Relaxed structures: LaCu2Ge2

Films of LaCu2Ge2 with (100) faces were cut to different thicknesses. Each has the bulk's composition, and bare surfaces. Indices refer to the conventional cell of the ordered crystal (I4/mmm). The in-plane lattice was held at the bulk's, and all atoms relaxed.

The (100) surface of LaCu2Ge2 (I4/mmm), 4.2 Å film, relaxed in PBE (Quantum ESPRESSO):
10
Lattice="10.2474 0 0 0 4.2364 0 0 0 15.1218" pbc="T T F"
Ge 1.344 2.118 6.377
Ge 8.903 2.118 6.377
Cu 2.534 0 6.647
Cu 7.713 0 6.647
La 5.124 2.118 6.749
La 0 0 8.373
Cu 2.59 2.118 8.475
Cu 7.658 2.118 8.475
Ge 3.779 0 8.745
Ge 6.468 0 8.745
